Relaxed structures: Cs2CaZnBr6

Films of Cs2CaZnBr6 with (110) faces were cut to different thicknesses. Each has the bulk's composition, and bare surfaces. The in-plane lattice was held at the bulk's, and all atoms relaxed.

The (110) surface of Cs2CaZnBr6 (Fm-3m), 11.8 Å film, relaxed in PBE (GPAW):
30
Lattice="11.1246 0 0 0 7.8663 0 0 0 24.6362" pbc="T T F"
Br 5.562 1.723 6.032
Br 5.562 6.143 6.032
Zn 5.562 3.933 6.558
Br 2.551 3.933 7.394
Br 8.574 3.933 7.394
Cs 3.121 0 8.438
Cs 8.004 0 8.438
Ca 0 3.933 8.432
Br 0 1.856 10.26
Br 5.562 1.984 10.29
Br 5.562 5.882 10.29
Br 0 6.011 10.26
Zn 0 0 12.318
Br 2.492 0 12.318
Ca 5.562 0 12.318
Br 8.633 0 12.318
Cs 3.078 3.933 12.318
Cs 8.047 3.933 12.318
Br 5.562 1.984 14.346
Br 5.562 5.882 14.346
Br 0 1.856 14.376
Br 0 6.011 14.376
Cs 3.121 0 16.199
Cs 8.004 0 16.199
Ca 0 3.933 16.204
Br 2.551 3.933 17.243
Br 8.574 3.933 17.243
Zn 5.562 3.933 18.078
Br 5.562 1.723 18.605
Br 5.562 6.143 18.605

The (110) surface of Cs2CaZnBr6 (Fm-3m), 15.7 Å film, relaxed in PBE (GPAW):
40
Lattice="11.1246 0 0 0 7.8663 0 0 0 28.5705" pbc="T T F"
Br 5.562 1.719 6.038
Br 5.562 6.147 6.038
Zn 5.562 3.933 6.557
Br 2.598 3.933 7.419
Br 8.527 3.933 7.419
Cs 3.101 0 8.441
Cs 8.024 0 8.441
Ca 0 3.933 8.371
Br 0 1.833 10.156
Br 0 6.034 10.156
Br 5.562 2.01 10.345
Br 5.562 5.856 10.345
Cs 2.874 3.933 12.187
Cs 8.251 3.933 12.187
Br 2.563 0 12.259
Ca 5.562 0 12.274
Br 8.562 0 12.259
Zn 0 0 12.465
Br 0 1.972 14.098
Br 0 5.894 14.098
Br 5.562 1.961 14.472
Br 5.562 5.905 14.472
Zn 5.562 3.933 16.105
Ca 0 3.933 16.297
Br 3 3.933 16.312
Br 8.125 3.933 16.312
Cs 2.689 0 16.383
Cs 8.436 0 16.383
Br 0 1.923 18.225
Br 0 5.943 18.225
Br 5.562 2.101 18.415
Br 5.562 5.766 18.415
Cs 2.461 3.933 20.13
Cs 8.663 3.933 20.13
Ca 5.562 0 20.199
Br 2.964 0 21.151
Br 8.16 0 21.151
Zn 0 0 22.013
Br 0 2.214 22.533
Br 0 5.653 22.533
